Crystal record: Ge2Ga2Se5 (R3m)

Ge2Ga2Se5 was derived from Ge2Bi2Te5 (R3m) by replacing Te by Se, then replacing Bi by Ga.

Method
rVV10: plane-wave DFT (our DFT code), gave the structure
r2SCAN+rVV10: meta-GGA DFT (our DFT code), relaxed for itself

Computing times, on virtual CPUs of a shared AMD EPYC server
Method | k-points | One run
rVV10 (our DFT code) | 10×10×10 | 2.8 min on 1 CPU
r2SCAN+rVV10 (our DFT code) | 10×10×10 | 85 s on 2 CPUs
TASK (VASP) | 10×10×10 | not given
HSE06 (our DFT code) | 6×6×6 | 73 s on 8 CPUs
One run is the wall time to compute the 9-atom cell from scratch, at fixed geometry with those k-points, plus any analysis of its bands, orbitals and charges, which differs between methods.

A machine-learned potential finds that this structure, once disturbed, distorts and gains at least 27 meV per atom. The density of states is a broadened average over interpolated bands, and can be 20% or more from the value at the Fermi level itself. The geometry comes from the rVV10 functional, which tends to make lattice constants too large, by up to about 3%.

Structure
The crystal is trigonal (R3m). Its primitive cell in JSON:
{"lattice_angstrom": [[1.924, 3.3325, 0.0], [-1.924, 3.3325, 0.0], [0.0, -2.2217, 16.6299]], "species": ["Ge", "Ge", "Se", "Se", "Se", "Se", "Se", "Ga", "Ga"], "fractional": [[0.8118, 0.8118, 0.4355], [0.4012, 0.4012, 0.2036], [0.8991, 0.8991, 0.6974], [0.689, 0.689, 0.0671], [0.5062, 0.5062, 0.5186], [0.2953, 0.2953, 0.8858], [0.0964, 0.0964, 0.2891], [0.9948, 0.9948, 0.9843], [0.5906, 0.5906, 0.7719]]}

Properties
Method | Formation energy (eV/atom) | Volume per atom (Å³) | Density of states at E_F (states/eV per atom) | Highest phonon at Γ (cm⁻¹)
rVV10 | −0.350 | 23.70 | 0.19 | 237
r2SCAN+rVV10 | −0.392 | 22.42 | 0.14 | 262

It has no band gap in rVV10.

Stability
At 0 K, rVV10 finds it unstable, with imaginary vibration at the zone centre (down to 53i cm⁻¹).